Relaxed structures: ScZrRuPt

Biaxial strain was applied to ScZrRuPt in the (001) plane. Positive strain is tensile. The atoms and the rest of the lattice relaxed, so that the only stress is the imposed one.

ScZrRuPt (F-43m), relaxed in BLYP (VASP):
{"group": "F-43m", "cell": {"a": 6.665}, "sites": [["Pt", "4d", 0.25, 0.25, 0.75], ["Ru", "4c", 0.25, 0.25, 0.25], ["Sc", "4a", 0, 0, 0], ["Zr", "4b", 0, 0, 0.5]]}

ScZrRuPt (F-43m), relaxed in SOGGA (VASP):
{"group": "F-43m", "cell": {"a": 6.471}, "sites": [["Pt", "4d", 0.25, 0.25, 0.75], ["Ru", "4c", 0.25, 0.25, 0.25], ["Sc", "4a", 0, 0, 0], ["Zr", "4b", 0, 0, 0.5]]}

ScZrRuPt (F-43m), relaxed in MS2 (VASP):
{"group": "F-43m", "cell": {"a": 6.521}, "sites": [["Pt", "4d", 0.25, 0.25, 0.75], ["Ru", "4c", 0.25, 0.25, 0.25], ["Sc", "4a", 0, 0, 0], ["Zr", "4b", 0, 0, 0.5]]}

ScZrRuPt (F-43m), -1% biaxial strain in the (001) plane, relaxed in r2SCAN (our DFT code):
{"group": "I-4m2", "cell": {"a": 4.578, "c": 6.691}, "sites": [["Pt", "2c", 0, 0.5, 0.25], ["Ru", "2d", 0, 0.5, 0.75], ["Sc", "2a", 0, 0, 0], ["Zr", "2b", 0, 0, 0.5]]}

ScZrRuPt (F-43m), -1% biaxial strain in the (001) plane, relaxed in PBEsol (our DFT code):
{"group": "I-4m2", "cell": {"a": 4.54, "c": 6.635}, "sites": [["Pt", "2c", 0, 0.5, 0.25], ["Ru", "2d", 0, 0.5, 0.75], ["Sc", "2a", 0, 0, 0], ["Zr", "2b", 0, 0, 0.5]]}

ScZrRuPt (F-43m), -1% biaxial strain in the (001) plane, relaxed in BLYP (VASP):
{"group": "I-4m2", "cell": {"a": 4.666, "c": 6.798}, "sites": [["Pt", "2c", 0, 0.5, 0.25], ["Ru", "2d", 0, 0.5, 0.75], ["Sc", "2a", 0, 0, 0], ["Zr", "2b", 0, 0, 0.5]]}

ScZrRuPt (F-43m), -1% biaxial strain in the (001) plane, relaxed in SOGGA (VASP):
{"group": "I-4m2", "cell": {"a": 4.53, "c": 6.623}, "sites": [["Pt", "2c", 0, 0.5, 0.25], ["Ru", "2d", 0, 0.5, 0.75], ["Sc", "2a", 0, 0, 0], ["Zr", "2b", 0, 0, 0.5]]}

ScZrRuPt (F-43m), -1% biaxial strain in the (001) plane, relaxed in MS2 (VASP):
{"group": "I-4m2", "cell": {"a": 4.565, "c": 6.674}, "sites": [["Pt", "2c", 0, 0.5, 0.25], ["Ru", "2d", 0, 0.5, 0.75], ["Sc", "2a", 0, 0, 0], ["Zr", "2b", 0, 0, 0.5]]}

ScZrRuPt (F-43m), -1% biaxial strain in the (001) plane, relaxed in HSE06 (our DFT code):
{"group": "I-4m2", "cell": {"a": 4.57, "c": 6.75}, "sites": [["Pt", "2c", 0, 0.5, 0.25], ["Ru", "2d", 0, 0.5, 0.75], ["Sc", "2a", 0, 0, 0], ["Zr", "2b", 0, 0, 0.5]]}

ScZrRuPt (F-43m), +1% biaxial strain in the (001) plane, relaxed in r2SCAN (our DFT code):
{"group": "I-4m2", "cell": {"a": 4.671, "c": 6.401}, "sites": [["Pt", "2c", 0, 0.5, 0.25], ["Ru", "2d", 0, 0.5, 0.75], ["Sc", "2a", 0, 0, 0], ["Zr", "2b", 0, 0, 0.5]]}

ScZrRuPt (F-43m), +1% biaxial strain in the (001) plane, relaxed in PBEsol (our DFT code):
{"group": "I-4m2", "cell": {"a": 4.632, "c": 6.35}, "sites": [["Pt", "2c", 0, 0.5, 0.25], ["Ru", "2d", 0, 0.5, 0.75], ["Sc", "2a", 0, 0, 0], ["Zr", "2b", 0, 0, 0.5]]}

ScZrRuPt (F-43m), +1% biaxial strain in the (001) plane, relaxed in BLYP (VASP):
{"group": "I-4m2", "cell": {"a": 4.76, "c": 6.539}, "sites": [["Pt", "2c", 0, 0.5, 0.25], ["Ru", "2d", 0, 0.5, 0.75], ["Sc", "2a", 0, 0, 0], ["Zr", "2b", 0, 0, 0.5]]}

ScZrRuPt (F-43m), +1% biaxial strain in the (001) plane, relaxed in SOGGA (VASP):
{"group": "I-4m2", "cell": {"a": 4.621, "c": 6.335}, "sites": [["Pt", "2c", 0, 0.5, 0.25], ["Ru", "2d", 0, 0.5, 0.75], ["Sc", "2a", 0, 0, 0], ["Zr", "2b", 0, 0, 0.5]]}

ScZrRuPt (F-43m), +1% biaxial strain in the (001) plane, relaxed in MS2 (VASP):
{"group": "I-4m2", "cell": {"a": 4.657, "c": 6.381}, "sites": [["Pt", "2c", 0, 0.5, 0.25], ["Ru", "2d", 0, 0.5, 0.75], ["Sc", "2a", 0, 0, 0], ["Zr", "2b", 0, 0, 0.5]]}

ScZrRuPt (F-43m), +1% biaxial strain in the (001) plane, relaxed in HSE06 (our DFT code):
{"group": "I-4m2", "cell": {"a": 4.662, "c": 6.37}, "sites": [["Pt", "2c", 0, 0.5, 0.25], ["Ru", "2d", 0, 0.5, 0.75], ["Sc", "2a", 0, 0, 0], ["Zr", "2b", 0, 0, 0.5]]}

ScZrRuPt (F-43m), +2% biaxial strain in the (001) plane, relaxed in r2SCAN (our DFT code):
{"group": "I-4m2", "cell": {"a": 4.717, "c": 6.321}, "sites": [["Pt", "2c", 0, 0.5, 0.25], ["Ru", "2d", 0, 0.5, 0.75], ["Sc", "2a", 0, 0, 0], ["Zr", "2b", 0, 0, 0.5]]}

ScZrRuPt (F-43m), +2% biaxial strain in the (001) plane, relaxed in PBEsol (our DFT code):
{"group": "I-4m2", "cell": {"a": 4.678, "c": 6.269}, "sites": [["Pt", "2d", 0, 0.5, 0.75], ["Ru", "2c", 0, 0.5, 0.25], ["Sc", "2a", 0, 0, 0], ["Zr", "2b", 0, 0, 0.5]]}

ScZrRuPt (F-43m), +2% biaxial strain in the (001) plane, relaxed in BLYP (VASP):
{"group": "I-4m2", "cell": {"a": 4.807, "c": 6.447}, "sites": [["Pt", "2c", 0, 0.5, 0.25], ["Ru", "2d", 0, 0.5, 0.75], ["Sc", "2a", 0, 0, 0], ["Zr", "2b", 0, 0, 0.5]]}

ScZrRuPt (F-43m), +2% biaxial strain in the (001) plane, relaxed in SOGGA (VASP):
{"group": "I-4m2", "cell": {"a": 4.667, "c": 6.254}, "sites": [["Pt", "2c", 0, 0.5, 0.25], ["Ru", "2d", 0, 0.5, 0.75], ["Sc", "2a", 0, 0, 0], ["Zr", "2b", 0, 0, 0.5]]}

ScZrRuPt (F-43m), +2% biaxial strain in the (001) plane, relaxed in MS2 (VASP):
{"group": "I-4m2", "cell": {"a": 4.704, "c": 6.302}, "sites": [["Pt", "2d", 0, 0.5, 0.75], ["Ru", "2c", 0, 0.5, 0.25], ["Sc", "2a", 0, 0, 0], ["Zr", "2b", 0, 0, 0.5]]}

ScZrRuPt (F-43m), +2% biaxial strain in the (001) plane, relaxed in HSE06 (our DFT code):
{"group": "I-4m2", "cell": {"a": 4.708, "c": 6.306}, "sites": [["Pt", "2c", 0, 0.5, 0.25], ["Ru", "2d", 0, 0.5, 0.75], ["Sc", "2a", 0, 0, 0], ["Zr", "2b", 0, 0, 0.5]]}

ScZrRuPt (F-43m), +2% biaxial strain in the (001) plane, relaxed in LDA (SIESTA):
{"group": "I-4m2", "cell": {"a": 4.644, "c": 6.227}, "sites": [["Pt", "2d", 0, 0.5, 0.75], ["Ru", "2c", 0, 0.5, 0.25], ["Sc", "2a", 0, 0, 0], ["Zr", "2b", 0, 0, 0.5]]}

ScZrRuPt (F-43m), +2% biaxial strain in the (001) plane, other dimensions held, relaxed in r2SCAN (our DFT code):
{"group": "I-4m2", "cell": {"a": 4.717, "c": 6.54}, "sites": [["Pt", "2c", 0, 0.5, 0.25], ["Ru", "2d", 0, 0.5, 0.75], ["Sc", "2a", 0, 0, 0], ["Zr", "2b", 0, 0, 0.5]]}

ScZrRuPt (F-43m), +2% biaxial strain in the (001) plane, other dimensions held, relaxed in PBEsol (our DFT code):
{"group": "I-4m2", "cell": {"a": 4.678, "c": 6.486}, "sites": [["Pt", "2d", 0, 0.5, 0.75], ["Ru", "2c", 0, 0.5, 0.25], ["Sc", "2a", 0, 0, 0], ["Zr", "2b", 0, 0, 0.5]]}

ScZrRuPt (F-43m), +2% biaxial strain in the (001) plane, other dimensions held, relaxed in BLYP (VASP):
{"group": "I-4m2", "cell": {"a": 4.807, "c": 6.665}, "sites": [["Pt", "2c", 0, 0.5, 0.25], ["Ru", "2d", 0, 0.5, 0.75], ["Sc", "2a", 0, 0, 0], ["Zr", "2b", 0, 0, 0.5]]}

ScZrRuPt (F-43m), +2% biaxial strain in the (001) plane, other dimensions held, relaxed in SOGGA (VASP):
{"group": "I-4m2", "cell": {"a": 4.667, "c": 6.471}, "sites": [["Pt", "2c", 0, 0.5, 0.25], ["Ru", "2d", 0, 0.5, 0.75], ["Sc", "2a", 0, 0, 0], ["Zr", "2b", 0, 0, 0.5]]}

ScZrRuPt (F-43m), +2% biaxial strain in the (001) plane, other dimensions held, relaxed in MS2 (VASP):
{"group": "I-4m2", "cell": {"a": 4.704, "c": 6.521}, "sites": [["Pt", "2d", 0, 0.5, 0.75], ["Ru", "2c", 0, 0.5, 0.25], ["Sc", "2a", 0, 0, 0], ["Zr", "2b", 0, 0, 0.5]]}

ScZrRuPt (F-43m), +2% biaxial strain in the (001) plane, other dimensions held, relaxed in HSE06 (our DFT code):
{"group": "I-4m2", "cell": {"a": 4.708, "c": 6.528}, "sites": [["Pt", "2c", 0, 0.5, 0.25], ["Ru", "2d", 0, 0.5, 0.75], ["Sc", "2a", 0, 0, 0], ["Zr", "2b", 0, 0, 0.5]]}
